Relaxed structures: CdZn3S2Te2

In CdZn3S2Te2, one Zn atom in 12 (site 6 of 6) was replaced by Cu, Ga or Ag. All runs used one cell of 32 atoms, in which the atoms and the lattice relaxed.

CdZn3S2Te2 (Cm), relaxed in r2SCAN:
{"group": "Cm", "cell": {"a": 28.22, "b": 4.135, "c": 7.204, "beta": 104.59}, "sites": [["Cd", "2a", 0.2329, 0.5, 0.7491], ["Cd", "2a", 0.3729, 0, 0.7053], ["S", "2a", 0.0353, 0, 0.7044], ["S", "2a", 0.0388, 0.5, 0.203], ["S", "2a", 0.1413, 0.5, 0.6418], ["S", "2a", 0.1505, 0, 0.1436], ["Te", "2a", 0.2725, 0, 0.5928], ["Te", "2a", 0.2808, 0.5, 0.1293], ["Te", "2a", 0.4172, 0, 0.4072], ["Te", "2a", 0.4184, 0.5, 0.9301], ["Zn", "2a", 0.0143, 0.5, 0.5132], ["Zn", "2a", 0.0145, 0, 0.0162], ["Zn", "2a", 0.1207, 0, 0.7884], ["Zn", "2a", 0.1244, 0.5, 0.2851], ["Zn", "2a", 0.2364, 0, 0.2273], ["Zn", "2a", 0.3785, 0.5, 0.2132]]}

CdZn3S2Te2 (Cm), relaxed in r2SCAN+D3(BJ)-ATM:
{"group": "Cm", "cell": {"a": 28.118, "b": 4.114, "c": 7.166, "beta": 104.54}, "sites": [["Cd", "2a", 0.2326, 0.5, 0.7503], ["Cd", "2a", 0.3726, 0, 0.7051], ["S", "2a", 0.0352, 0, 0.7042], ["S", "2a", 0.0388, 0.5, 0.203], ["S", "2a", 0.1411, 0.5, 0.6412], ["S", "2a", 0.1504, 0, 0.1431], ["Te", "2a", 0.2723, 0, 0.5929], ["Te", "2a", 0.2812, 0.5, 0.1302], ["Te", "2a", 0.4174, 0, 0.4078], ["Te", "2a", 0.4186, 0.5, 0.9298], ["Zn", "2a", 0.0144, 0.5, 0.5131], ["Zn", "2a", 0.0146, 0, 0.0162], ["Zn", "2a", 0.1207, 0, 0.7883], ["Zn", "2a", 0.1245, 0.5, 0.2849], ["Zn", "2a", 0.2364, 0, 0.2268], ["Zn", "2a", 0.3786, 0.5, 0.2131]]}

Cu substituting for Zn (site 6 of 6) in CdZn3S2Te2 (Cm), 1 in 12, relaxed in r2SCAN:
32
Lattice="0.0001 8.1029 -0.0005 1.8289 4.0519 -6.9551 -14.2304 2.0255 -0.0755" pbc="T T T"
Te -10.227 6.098 -6.554
Te -10.226 10.108 -6.556
Zn -1.938 4.057 -5.486
Zn -1.94 8.098 -5.487
Cd -5.202 6.072 -5.232
Cd -5.211 10.134 -5.231
S 0.301 4.067 -4.927
Cd -9.353 8.104 -4.864
S 0.299 8.087 -4.928
Cd -9.347 12.154 -4.946
S -2.851 6.077 -4.478
S -2.854 10.13 -4.475
Te -6.719 4.054 -4.149
Te -6.705 8.101 -4.149
Zn 0.495 10.129 -3.672
Cu 0.485 6.077 -3.626
Te -11.153 4.052 -2.886
Te -11.247 8.102 -2.901
Zn -2.981 2.026 -1.992
Zn -2.967 6.077 -1.982
Zn -6.267 4.048 -1.606
Zn -6.261 8.106 -1.607
Zn -10.348 6.114 -1.536
S -0.716 6.077 -1.457
Zn -10.352 10.092 -1.537
S -0.718 2.026 -1.444
S -4.019 4.048 -1.023
S -4.015 8.107 -1.02
Te -7.761 2.024 -0.912
Te -7.754 6.079 -0.913
Zn -0.461 4.097 -0.131
Zn -0.461 8.057 -0.131

Cu substituting for Zn (site 6 of 6) in CdZn3S2Te2 (Cm), 1 in 12, relaxed in PBEsol:
32
Lattice="0.0001 8.016 -0.0001 1.8142 4.008 -6.8838 -14.1347 2.0039 -0.0794" pbc="T T T"
Te -10.164 6.041 -6.495
Te -10.163 9.991 -6.496
Zn -1.925 4.013 -5.437
Zn -1.929 8.011 -5.439
Cd -5.169 6.002 -5.179
Cd -5.176 10.031 -5.176
S 0.303 4.04 -4.865
S 0.3 7.984 -4.866
Cd -9.3 12.023 -4.898
Cd -9.298 8.017 -4.798
S -2.835 6.011 -4.434
S -2.835 10.021 -4.432
Te -6.692 4.011 -4.108
Te -6.667 8.014 -4.11
Cu 0.449 6.011 -3.57
Zn 0.484 10.02 -3.631
Te -11.089 4.008 -2.858
Te -11.2 8.015 -2.876
Zn -2.962 2.004 -1.98
Zn -2.946 6.012 -1.972
Zn -6.213 4.005 -1.587
Zn -6.204 8.019 -1.589
S -0.695 6.012 -1.465
Zn -10.265 6.054 -1.525
Zn -10.269 9.977 -1.526
S -0.706 2.004 -1.435
S -3.98 4.005 -1.015
S -3.974 8.019 -1.011
Te -7.707 2.001 -0.909
Te -7.701 6.015 -0.909
Zn -0.457 4.051 -0.129
Zn -0.456 7.973 -0.129

Cu substituting for Zn (site 6 of 6) in CdZn3S2Te2 (Cm), 1 in 12, relaxed in r2SCAN+D3(BJ)-ATM:
32
Lattice="0.0002 8.0577 -0.0005 1.8181 4.0294 -6.9163 -14.1793 2.0142 -0.0839" pbc="T T T"
Te -10.2 6.066 -6.524
Te -10.199 10.049 -6.526
Zn -1.931 4.034 -5.46
Zn -1.934 8.053 -5.461
Cd -5.178 6.037 -5.213
Cd -5.185 10.08 -5.211
S 0.3 4.047 -4.898
S 0.298 8.039 -4.899
Cd -9.31 12.086 -4.925
Cd -9.315 8.059 -4.838
S -2.839 6.043 -4.452
S -2.841 10.073 -4.45
Te -6.695 4.032 -4.131
Te -6.677 8.056 -4.133
Cu 0.468 6.042 -3.594
Zn 0.488 10.072 -3.648
Te -11.12 4.029 -2.881
Te -11.218 8.057 -2.896
Zn -2.975 2.015 -1.984
Zn -2.96 6.043 -1.975
Zn -6.245 4.026 -1.598
Zn -6.239 8.061 -1.6
S -0.713 6.043 -1.455
Zn -10.313 6.081 -1.535
Zn -10.317 10.035 -1.536
S -0.715 2.014 -1.439
S -4.005 4.025 -1.017
S -4 8.061 -1.014
Te -7.742 2.012 -0.916
Te -7.735 6.046 -0.917
Zn -0.46 4.072 -0.131
Zn -0.46 8.014 -0.131

Ga substituting for Zn (site 6 of 6) in CdZn3S2Te2 (Cm), 1 in 12, spin-polarized, relaxed in r2SCAN:
32
Lattice="0.0003 8.3199 0.0042 1.8509 4.1564 -7.0226 -14.0884 2.0794 0.0075" pbc="T T T"
Te -10.055 6.237 -6.538
Te -10.05 10.399 -6.532
Zn -1.951 4.131 -5.551
Zn -1.95 8.338 -5.545
Cd -5.146 6.235 -5.236
Cd -5.208 10.399 -5.24
S 0.319 4.062 -5.018
Cd -9.206 8.313 -4.962
S 0.318 8.401 -5.001
Cd -9.219 12.48 -4.949
S -2.747 6.234 -4.488
S -2.81 10.396 -4.501
Te -6.584 4.17 -4.154
Te -6.576 8.304 -4.15
Ga 0.445 6.224 -3.617
Zn 0.558 10.395 -3.621
Te -10.988 4.162 -2.851
Te -10.978 8.324 -2.851
Zn -2.97 2.08 -2.003
Zn -3 6.24 -1.96
Zn -6.248 4.155 -1.597
Zn -6.25 8.323 -1.594
Zn -10.256 6.237 -1.49
Zn -10.254 10.409 -1.483
S -0.705 2.083 -1.431
S -0.766 6.246 -1.3
S -3.979 4.154 -1.006
S -3.981 8.325 -1.005
Te -7.655 2.079 -0.88
Te -7.656 6.238 -0.89
Zn -0.376 4.168 -0.108
Zn -0.379 8.317 -0.114

Ga substituting for Zn (site 6 of 6) in CdZn3S2Te2 (Cm), 1 in 12, spin-polarized, relaxed in PBEsol:
32
Lattice="0.0002 8.2578 0.0038 1.837 4.1257 -6.961 -13.9692 2.0641 0.0109" pbc="T T T"
Te -9.967 6.189 -6.474
Te -9.959 10.32 -6.467
Zn -1.94 4.098 -5.507
Zn -1.939 8.28 -5.502
Cd -5.094 6.192 -5.189
Cd -5.169 10.32 -5.192
S 0.321 4.035 -4.968
S 0.32 8.338 -4.953
Cd -9.143 8.249 -4.901
Cd -9.142 12.387 -4.897
S -2.786 10.319 -4.462
S -2.711 6.189 -4.446
Te -6.527 4.143 -4.119
Te -6.528 8.238 -4.115
Ga 0.411 6.18 -3.594
Zn 0.547 10.318 -3.58
Te -10.896 4.13 -2.817
Te -10.909 8.263 -2.817
Zn -2.951 2.065 -1.989
Zn -2.978 6.193 -1.95
Zn -6.187 4.125 -1.58
Zn -6.186 8.261 -1.577
Zn -10.161 6.194 -1.473
Zn -10.157 10.328 -1.466
S -0.693 2.068 -1.418
S -0.749 6.198 -1.298
S -3.935 4.124 -0.999
S -3.935 8.262 -0.998
Te -7.584 2.063 -0.875
Te -7.587 6.193 -0.887
Zn -0.37 4.132 -0.109
Zn -0.376 8.26 -0.116

Ga substituting for Zn (site 6 of 6) in CdZn3S2Te2 (Cm), 1 in 12, spin-polarized, relaxed in r2SCAN+D3(BJ)-ATM:
32
Lattice="0 8.2782 0.0046 1.841 4.1352 -6.9876 -14.032 2.0695 0.0028" pbc="T T T"
Te -10.02 6.206 -6.508
Te -10.014 10.346 -6.502
Zn -1.945 4.111 -5.524
Zn -1.944 8.296 -5.517
Cd -5.118 6.204 -5.219
Cd -5.181 10.347 -5.223
S 0.319 4.044 -4.991
S 0.318 8.356 -4.973
Cd -9.165 8.271 -4.938
Cd -9.176 12.418 -4.926
S -2.732 6.203 -4.461
S -2.795 10.344 -4.475
Te -6.553 4.15 -4.137
Te -6.546 8.262 -4.133
Ga 0.432 6.192 -3.599
Zn 0.55 10.343 -3.598
Te -10.949 4.141 -2.843
Te -10.948 8.283 -2.847
Zn -2.964 2.07 -1.992
Zn -2.992 6.208 -1.951
Zn -6.224 4.134 -1.589
Zn -6.224 8.282 -1.585
Zn -10.22 6.208 -1.488
Zn -10.218 10.355 -1.482
S -0.703 2.074 -1.424
S -0.763 6.215 -1.293
S -3.963 4.133 -0.999
S -3.964 8.284 -0.998
Te -7.632 2.068 -0.884
Te -7.633 6.208 -0.894
Zn -0.375 4.144 -0.107
Zn -0.379 8.279 -0.114

Ag substituting for Zn (site 6 of 6) in CdZn3S2Te2 (Cm), 1 in 12, relaxed in r2SCAN:
32
Lattice="-0.0003 8.1486 0.0003 1.8454 4.0739 -7.0127 -14.2834 2.0377 -0.0554" pbc="T T T"
Te -10.256 6.127 -6.611
Te -10.251 10.17 -6.611
Zn -1.958 4.06 -5.543
Zn -1.965 8.163 -5.542
Cd -5.193 6.095 -5.24
Cd -5.249 10.203 -5.238
S 0.286 3.988 -5.052
S 0.281 8.235 -5.053
Cd -9.409 12.224 -4.973
Cd -9.35 8.148 -4.947
S -2.835 6.108 -4.503
S -2.885 10.189 -4.502
Te -6.765 4.088 -4.169
Te -6.711 8.135 -4.17
Zn 0.504 10.186 -3.735
Ag 0.491 6.112 -3.59
Te -11.188 4.075 -2.885
Te -11.108 8.148 -2.869
Zn -2.992 2.036 -2.009
Zn -3.018 6.113 -1.969
Zn -6.287 4.066 -1.62
Zn -6.3 8.157 -1.617
S -0.722 2.037 -1.468
Zn -10.339 6.117 -1.508
Zn -10.348 10.18 -1.508
S -0.802 6.112 -1.354
S -4.046 4.062 -1.038
S -4.052 8.161 -1.033
Te -7.76 2.045 -0.876
Te -7.749 6.104 -0.884
Zn -0.478 4.113 -0.141
Zn -0.478 8.111 -0.142

Ag substituting for Zn (site 6 of 6) in CdZn3S2Te2 (Cm), 1 in 12, relaxed in PBEsol:
32
Lattice="-0.0003 8.0686 0.0002 1.8299 4.034 -6.9411 -14.1791 2.0178 -0.0591" pbc="T T T"
Te -10.186 6.074 -6.548
Te -10.182 10.064 -6.549
Zn -1.948 4.02 -5.495
Zn -1.956 8.082 -5.494
Cd -5.16 6.031 -5.186
Cd -5.215 10.107 -5.18
S 0.288 3.964 -4.987
S 0.281 8.139 -4.988
Cd -9.293 8.069 -4.884
Cd -9.356 12.104 -4.925
S -2.817 6.048 -4.459
S -2.865 10.089 -4.459
Te -6.734 4.05 -4.129
Te -6.673 8.054 -4.133
Zn 0.49 10.086 -3.678
Ag 0.484 6.053 -3.567
Te -11.118 4.036 -2.854
Te -11.058 8.068 -2.84
Zn -2.974 2.015 -1.995
Zn -2.993 6.053 -1.963
Zn -6.231 4.025 -1.602
Zn -6.244 8.077 -1.601
S -0.71 2.017 -1.456
Zn -10.251 6.059 -1.494
Zn -10.261 10.079 -1.494
S -0.777 6.052 -1.365
S -4.004 4.023 -1.029
S -4.011 8.08 -1.024
Te -7.702 2.024 -0.873
Te -7.69 6.044 -0.879
Zn -0.468 4.073 -0.14
Zn -0.468 8.03 -0.14

Ag substituting for Zn (site 6 of 6) in CdZn3S2Te2 (Cm), 1 in 12, relaxed in r2SCAN+D3(BJ)-ATM:
32
Lattice="-0.0003 8.1065 -0.0001 1.8349 4.0533 -6.975 -14.2298 2.0271 -0.0627" pbc="T T T"
Te -10.226 6.097 -6.582
Te -10.222 10.116 -6.583
Zn -1.951 4.039 -5.517
Zn -1.959 8.122 -5.517
Cd -5.169 6.06 -5.218
Cd -5.225 10.153 -5.217
S 0.286 3.968 -5.023
S 0.281 8.192 -5.025
Cd -9.374 12.161 -4.952
Cd -9.309 8.106 -4.925
S -2.822 6.076 -4.476
S -2.872 10.137 -4.477
Te -6.743 4.067 -4.15
Te -6.683 8.093 -4.154
Zn 0.494 10.133 -3.701
Ag 0.482 6.082 -3.573
Te -11.153 4.055 -2.877
Te -11.075 8.106 -2.865
Zn -2.986 2.025 -2.001
Zn -3.01 6.082 -1.965
Zn -6.265 4.044 -1.611
Zn -6.277 8.116 -1.61
S -0.719 2.026 -1.464
Zn -10.301 6.086 -1.506
Zn -10.31 10.128 -1.506
S -0.799 6.08 -1.35
S -4.031 4.041 -1.032
S -4.037 8.119 -1.027
Te -7.738 2.034 -0.877
Te -7.726 6.073 -0.887
Zn -0.473 4.09 -0.143
Zn -0.473 8.069 -0.142
